Relaxed structures: Ta4NbC5

The amount of B in Ta4NbC5 was varied, by putting it in place of one C atom (site 2 of 3) in cells of 30 and 10 atoms. In each cell the atoms and the lattice relaxed.

B substituting for C (site 2 of 3) in Ta4NbC5 (R-3m), 6.67% B, relaxed in r2SCAN (VASP) (doubtful: the pseudopotential, basis or grid may have caused an error):
30
Lattice="-4.747 -2.7424 0.0048 0.0015 5.4822 0.0048 1.6016 -0.9247 -12.9519" pbc="T T T"
Ta -3.147 -0.011 -11.661
Ta 0.018 -0.012 -11.667
Ta -1.562 2.731 -11.662
C -3.15 -1.839 -10.358
C -1.565 0.906 -10.358
B 0.017 3.646 -10.357
Ta -1.567 -0.923 -9.054
Ta 0.015 1.82 -9.052
Ta -3.151 1.818 -9.047
C -3.155 -0.006 -7.775
C 0.012 -0.01 -7.779
C -1.566 2.735 -7.774
Nb -3.155 -1.833 -6.471
Nb -1.573 0.907 -6.471
Nb 0.012 3.648 -6.441
C -1.575 -0.918 -5.153
C 0.008 1.82 -5.154
C -3.154 1.824 -5.149
Ta -3.157 -0.005 -3.885
Ta 0.008 0.002 -3.89
Ta -1.579 2.733 -3.885
C -3.162 -1.832 -2.586
C -1.577 0.913 -2.586
C 0.005 3.652 -2.588
Ta -1.582 -0.915 -1.311
Ta -3.163 1.825 -1.283
Ta 0.002 1.828 -1.288
C -3.162 -0.002 -0.006
C -0.002 -0.001 -0.011
C -1.582 2.743 -0.007
